HfZr2Co (Cmc21)

This crystal was built from Zr3Co (Cmcm) by replacing 33.3% of the Zr by Hf in an ordered pattern.

Structure relaxed by r2SCAN in our DFT code. Relaxed separately: the hybrid HSE06 (our DFT code), PBEsol (our DFT code) and the machine-learned potential SevenNet-l3i5.

Computing times, on virtual CPUs of a shared AMD EPYC server
Method | k-points | One run
r2SCAN (our DFT code) | 12×12×4 | 1.9 min on 2 CPUs
r2SCAN (VASP) | 12×12×4 | not given
PBEsol (our DFT code) | 12×12×4 | 2.3 min on 1 CPU
OFR2 (VASP) | 12×12×4 | not given
r2SCAN+rVV10 (our DFT code) | 12×12×4 | 2.4 min on 1 CPU
HSE06 (our DFT code) | 10×10×3 | 1.7 min on 8 CPUs
HSE12s (our DFT code) | 10×10×3 | 2.1 min on 8 CPUs
SevenNet-l3i5 | n/a | under 1 s on 1 CPU
One run is the wall time to compute the 8-atom cell from scratch, at fixed geometry with those k-points, plus any analysis of its bands, orbitals and charges, which differs between methods.

The properties listed below are for a state with no moment on Co. HSE06 tends to make a metal's bands too wide and its moments too large, so a GGA is often nearer to measurement. The density of states is a broadened average over interpolated bands, and can be 20% or more from the value at the Fermi level itself. The k-mesh alone can make changes of about 3% in the density of states, so its trend here is hardly resolved.

data_HfZr2Co
_symmetry_space_group_name_H-M 'Cmc21'
_symmetry_Int_Tables_number 36
_cell_length_a 3.253
_cell_length_b 10.856
_cell_length_c 8.872
_cell_angle_alpha 90
_cell_angle_beta 90
_cell_angle_gamma 90
loop_
_atom_site_label
_atom_site_fract_x
_atom_site_fract_y
_atom_site_fract_z
Co1 0 0.227 0.25
Zr1 0 0.0799 0.7511
Hf1 0 0.6366 0.4397
Zr2 0 0.6357 0.0592

Method | Formation energy (eV/atom) | Volume per atom (Å³) | Bulk modulus (GPa) | Density of states within 0.4 eV of E_F (states/eV per atom)
r2SCAN | −0.151 | 19.58 | n/a | 1.14
HSE06 | −0.034 | 19.72 | n/a | 0.92
PBEsol | −0.234 | 18.86 | n/a | 1.16
SevenNet-l3i5 | −0.245 | 19.74 | 105 | n/a

It has no band gap in r2SCAN. It has none in HSE06 or HSE12s either.

At 0 K, SevenNet-l3i5 finds no imaginary vibration in a supercell of 64 atoms.